Crystal record: FeCo2Pt (C2/m)

The starting structure is that of NiFe (R-3m), with half of the Fe replaced by Pt and Ni replaced by Co in one ordered arrangement.

We optimised the atoms and lattice with plane-wave LDA in our DFT code, keeping the symmetry. We then ran r2SCAN (our DFT code) on the result. For comparison we relaxed it with the machine-learned potential PET-OMat-S.

Computing times, on virtual CPUs of a shared Intel Xeon (Granite Rapids) server
Method | k-points | One run
LDA (our DFT code) | 14×14×8 | 35 s on 12 CPUs
r2SCAN (our DFT code) | 14×14×8 | 72 s on 6 CPUs
PET-OMat-S | n/a | under 1 s on 1 CPU
One run is the wall time to compute the 4-atom cell from scratch, at fixed geometry with those k-points, plus any analysis of its bands, orbitals and charges, which differs between methods.

The density of states is a broadened average over interpolated bands, and can be 20% or more from the value at the Fermi level itself. Bulk FeCo2Pt was computed with parallel spins. At its relaxed geometry under LDA, the lower of two antiparallel starts ends about 20 meV per magnetic atom higher, and no other order was tried.

The crystal is monoclinic (C2/m). Its primitive cell in JSON:
{"lattice_angstrom": [[4.163, -1.29, -0.045], [4.163, 1.29, -0.045], [-0.7951, 0.0, 4.3249]], "species": ["Fe", "Co", "Co", "Pt"], "fractional": [[0.5, 0.5, 0.5], [0.7536, 0.7536, 0.2663], [0.2464, 0.2464, 0.7337], [0.0, 0.0, 0.0]]}

Formation energy (eV/atom): LDA gives −0.003, PET-OMat-S gives −0.052
Spin moment per atom (μB): LDA gives 1.50, r2SCAN gives 1.71
Volume per atom (Å³): LDA gives 11.59, PET-OMat-S gives 11.86
Bulk modulus (GPa): PET-OMat-S gives 124
Density of states at E_F (states/eV per atom): LDA gives 1.12, r2SCAN gives 0.82

It has no band gap in LDA, and the states at the Fermi level are mainly Co d and Fe d. In VASP, LDA gives a density of states at E_F of 1.23 states/eV per atom. The force field EAM disagrees on the bulk modulus, giving 184 GPa.

At 0 K, LDA finds no imaginary vibration at the zone centre.